Computed properties of Hf2CB (R-3m)

Hf2CB was modelled from Hf2CN (R-3m; itself made from HfN by substitution) by replacing N by B.

We optimised the atoms and lattice with plane-wave LDA in GPAW, keeping the symmetry. For comparison we relaxed it with the machine-learned potential PET-OMAD-S and PBE (VASP).

Computing times, on virtual CPUs of a shared server
Method | k-points | One run
LDA (GPAW) | 14×14×14 | 3.2 min on 8 CPUs
PBE (VASP) | 14×14×14 | not given
r2SCAN (VASP) | 14×14×14 | not given
PET-OMAD-S | n/a | under 1 s on 1 CPU
One run is the wall time to compute the 4-atom cell from scratch, at fixed geometry with those k-points, plus any analysis of its bands, orbitals and charges, which differs between methods.

The density of states is a broadened average over interpolated bands, and can be 20% or more from the value at the Fermi level itself. The formation energy's elemental references include diamond-cubic C. The Fermi velocity is from interpolated bands, which at times puts it 10 to 20% too low.

{"space_group": "R-3m (No. 166, hexagonal axes)", "abc_angstrom": [3.262, 3.262, 16.517], "angles": [90, 90, 120], "sites": [["C", "3a", 0, 0, 0], ["B", "3b", 0, 0, 0.5], ["Hf", "6c", 0, 0, 0.2546]]}

Property | LDA | PET-OMAD-S | PBE
Formation energy (eV/atom) | −0.723 | −0.698 | −0.718
Volume per atom (Å³) | 12.68 | 12.99 | 13.29
Bulk modulus (GPa) | n/a | 199 | n/a
Density of states at E_F (states/eV per atom) | 0.38 | n/a | 0.39
Mean Fermi velocity (10⁵ m/s) | 6.0 | n/a | 5.9

It has no band gap in LDA.

At 0 K, PET-OMAD-S finds no imaginary vibration in a supercell of 16 atoms.